Fe4CoRh (F-43m)

Fe4CoRh was built from Cr2Rh (Fd-3m) by making a 1 + 1 superlattice of Rh and Co (001) planes, then replacing Cr by Fe.

Method
Structure relaxed by r2SCAN in our DFT code. Also run on that structure: PBEsol+SOC (VASP). Relaxed separately: the hybrid HSE06 (our DFT code) and PBEsol (our DFT code).

Computing times, on virtual CPUs of a shared AMD EPYC server
Method | k-points | One run
r2SCAN (our DFT code) | 11×11×11 | 2.1 min on 1 CPU
PBEsol (our DFT code) | 11×11×11 | 63 s on 1 CPU
PBEsol+SOC (VASP) | 11×11×11 | not given
TPSS (VASP) | 11×11×11 | not given
MS-B86bl (VASP) | 11×11×11 | not given
HSE06 (our DFT code) | 9×9×9 | 1.9 min on 16 CPUs
One run is the wall time to compute the 6-atom cell from scratch, at fixed geometry with those k-points, plus any analysis of its bands, orbitals and charges, which differs between methods.

r2SCAN tends to overstate a metal's moments. HSE06 tends to make a metal's bands too wide and its moments too large, so a GGA is often nearer to measurement. The density of states is a broadened average over interpolated bands, and can be 20% or more from the value at the Fermi level itself. Bulk Fe4CoRh was computed with parallel spins. At its relaxed geometry under PBEsol, one antiparallel start ends about 120 meV per magnetic atom higher, and no other order was tried. That test may not hold for r2SCAN, which finds much larger moments.

Properties
Property | r2SCAN | HSE06 | PBEsol | PBEsol+SOC
Formation energy (eV/atom) | 0.115 | −0.055 | 0.124 | n/a
Spin moment per atom (μB) | 2.34 | 2.44 | 1.55 | 1.84
Volume per atom (Å³) | 12.53 | 12.98 | 11.34 | n/a
Bulk modulus (GPa) | 178 | 156 | 213 | n/a
Density of states at E_F (states/eV per atom) | 0.83 | 0.26 | 1.21 | 1.38
Shear modulus (GPa) | 75 | 68 | 110 | n/a

It has no band gap in r2SCAN, and the states at the Fermi level are mainly Fe d and Co d. It has none in HSE06 either. The machine-learned potential SevenNet-l3i5 disagrees on the bulk modulus, giving 319 GPa.

Stability
At 0 K, PBEsol finds no imaginary vibration at the zone centre, though the machine-learned potential SevenNet-l3i5 finds it unstable, with imaginary vibration at the zone centre (down to 43i cm⁻¹). In r2SCAN it is unstable against its elements.

Structure
Cubic, F-43m (No. 216), with a = 6.699 Å
Fe 16e (0.125, 0.125, 0.625)
Co 4a (0, 0, 0)
Rh 4c (1/4, 1/4, 1/4)